Computed properties of TiSTe (P63mc)

This crystal was built from MoSTe (P63mc; itself made from MoS2 by substitution) by replacing Mo by Ti.

How was it computed?
Our DFT code relaxed the cell in PBE+D3(BJ), with our DFT code's soft PAW datasets, plane waves to 420 eV, Gaussian smearing of 0.1 eV. A copy was also relaxed with LDA (VASP).

Computing times, on virtual CPUs of a shared Intel Xeon (Granite Rapids) server
Method | k-points | One run
PBE+D3(BJ) (our DFT code) | 12×12×3 | 48 s on 1 CPU
One run is the wall time to compute the 6-atom cell from scratch, at fixed geometry with those k-points, plus any analysis of its bands, orbitals and charges, which differs between methods.

The density of states is a broadened average over interpolated bands, and can be 20% or more from the value at the Fermi level itself. The orbitals' densities at the program's own Fermi level add up to more than the PBE+D3(BJ) density of states. Two such values in three are over 10% too low, and some by half. The formation energy's elemental references include the S8 molecule.

Where are the atoms?
The crystal is hexagonal (P63mc). Its primitive cell in JSON:
{"lattice_angstrom": [[3.4883, 0.0, 0.0], [-1.7441, 3.0209, 0.0], [0.0, 0.0, 12.7108]], "species": ["S", "S", "Ti", "Ti", "Te", "Te"], "fractional": [[0.6667, 0.3333, 0.6302], [0.3333, 0.6667, 0.1302], [0.6667, 0.3333, 0.233], [0.3333, 0.6667, 0.733], [0.3333, 0.6667, 0.3868], [0.6667, 0.3333, 0.8868]]}

What is known of its stability?
At 0 K, PBE+D3(BJ) finds no imaginary vibration at the zone centre.

What does the calculation predict?
Property | PBE+D3(BJ) | LDA
Formation energy (eV/atom) | −0.966 | −0.990
Volume per atom (Å³) | 22.32 | 21.89
Bulk modulus (GPa) | 38 | n/a
Density of states at E_F (states/eV per atom) | 0.50 | 0.61
Shear modulus (GPa) | 14 | n/a
Highest phonon at Γ (cm⁻¹) | 369 | n/a

It has no band gap in PBE+D3(BJ), and the states at the Fermi level are mainly Ti d.